Relaxed structures: Fe5Ga

In Fe5Ga, one Ga atom in 4 was replaced by Zn or In. All runs used one cell of 24 atoms, in which the atoms and the lattice relaxed.

Fe5Ga (C2/m), spin-polarized, relaxed in r2SCAN:
{"group": "C2/m", "cell": {"a": 3.982, "b": 11.907, "c": 3.065, "beta": 90.02}, "sites": [["Fe", "2a", 0, 0, 0], ["Fe", "4g", 0, 0.3289, 0], ["Fe", "4h", 0, 0.1636, 0.5], ["Ga", "2d", 0, 0.5, 0.5]]}

Fe5Ga (started in C2/m), spin-polarized, relaxed in PBEsol:
{"group": "Cmmm", "cell": {"a": 3.914, "b": 11.716, "c": 2.957}, "sites": [["Fe", "2a", 0, 0, 0], ["Fe", "4i", 0, 0.3293, 0], ["Fe", "4j", 0, 0.1648, 0.5], ["Ga", "2c", 0, 0.5, 0.5]]}

Zn substituting for Ga in Fe5Ga (C2/m), 1 in 4, spin-polarized, relaxed in r2SCAN:
{"group": "C2/m", "cell": {"a": 7.264, "b": 11.944, "c": 7.268, "beta": 113.34}, "sites": [["Fe", "4g", 0, 0.3363, 0], ["Fe", "4h", 0, 0.1638, 0.5], ["Fe", "4i", 0.1253, 0.5, 0.8746], ["Fe", "4i", 0.1255, 0, 0.3746], ["Fe", "8j", 0.1244, 0.3289, 0.3757], ["Fe", "8j", 0.1251, 0.1711, 0.8748], ["Fe", "8j", 0.2493, 0.164, 0.2492], ["Ga", "2a", 0, 0, 0], ["Ga", "4i", 0.249, 0.5, 0.2513], ["Zn", "2d", 0, 0.5, 0.5]]}

Zn substituting for Ga in Fe5Ga (C2/m), 1 in 4, spin-polarized, relaxed in PBEsol:
{"group": "C2/m", "cell": {"a": 7.065, "b": 11.744, "c": 7.065, "beta": 112.49}, "sites": [["Fe", "4g", 0, 0.3353, 0], ["Fe", "4h", 0, 0.1647, 0.5], ["Fe", "4i", 0.124, 0, 0.3742], ["Fe", "4i", 0.1258, 0.5, 0.876], ["Fe", "8j", 0.1246, 0.3287, 0.3754], ["Fe", "8j", 0.1253, 0.1708, 0.8747], ["Fe", "8j", 0.2499, 0.1643, 0.2498], ["Ga", "2a", 0, 0, 0], ["Ga", "4i", 0.2483, 0.5, 0.2518], ["Zn", "2d", 0, 0.5, 0.5]]}

In substituting for Ga in Fe5Ga (C2/m), 1 in 4, spin-polarized, relaxed in r2SCAN:
{"group": "C2/m", "cell": {"a": 7.374, "b": 11.986, "c": 7.372, "beta": 113.94}, "sites": [["Fe", "4g", 0, 0.3353, 0], ["Fe", "4h", 0, 0.1638, 0.5], ["Fe", "4i", 0.1133, 0, 0.3695], ["Fe", "4i", 0.1295, 0.5, 0.8875], ["Fe", "8j", 0.126, 0.1704, 0.8747], ["Fe", "8j", 0.1272, 0.3239, 0.3716], ["Fe", "8j", 0.2484, 0.1636, 0.2469], ["Ga", "2a", 0, 0, 0], ["Ga", "4i", 0.2457, 0.5, 0.2554], ["In", "2d", 0, 0.5, 0.5]]}

In substituting for Ga in Fe5Ga (C2/m), 1 in 4, spin-polarized, relaxed in PBEsol:
{"group": "C2/m", "cell": {"a": 7.147, "b": 11.82, "c": 7.148, "beta": 112.88}, "sites": [["Fe", "4g", 0, 0.3338, 0], ["Fe", "4h", 0, 0.1653, 0.5], ["Fe", "4i", 0.1136, 0, 0.3705], ["Fe", "4i", 0.1282, 0.5, 0.8873], ["Fe", "8j", 0.1262, 0.1698, 0.8745], ["Fe", "8j", 0.1278, 0.3244, 0.3709], ["Fe", "8j", 0.2487, 0.1644, 0.247], ["Ga", "2a", 0, 0, 0], ["Ga", "4i", 0.2471, 0.5, 0.254], ["In", "2d", 0, 0.5, 0.5]]}
